Relaxed structures: InGaS2

Biaxial strain was applied to a sheet of InGaS2 in its plane. Positive strain is tensile. Only the atoms relaxed in the strained cells.

A sheet of InGaS2, -2% biaxial strain in its plane, relaxed in PBE (GPAW):
4
Lattice="3.6932 0 0 -1.8466 3.1984 0 0 0 17.9299" pbc="T T F"
S 1.847 1.066 6.456
In 0 0 7.757
Ga 0 0 10.401
S 1.847 1.066 11.478

A sheet of InGaS2, -1% biaxial strain in its plane, relaxed in PBE (GPAW):
4
Lattice="3.7309 0 0 -1.8654 3.2311 0 0 0 17.9299" pbc="T T F"
S 1.865 1.077 6.476
In 0 0 7.755
Ga 0 0 10.4
S 1.865 1.077 11.461

A sheet of InGaS2, +1% biaxial strain in its plane, relaxed in PBE (GPAW):
4
Lattice="3.8063 0 0 -1.9031 3.2963 0 0 0 17.9299" pbc="T T F"
S 1.903 1.099 6.516
In 0 0 7.751
Ga 0 0 10.4
S 1.903 1.099 11.425

A sheet of InGaS2, +2% biaxial strain in its plane, relaxed in PBE (GPAW):
4
Lattice="3.844 0 0 -1.922 3.329 0 0 0 17.9299" pbc="T T F"
S 1.922 1.11 6.537
In 0 0 7.75
Ga 0 0 10.4
S 1.922 1.11 11.406
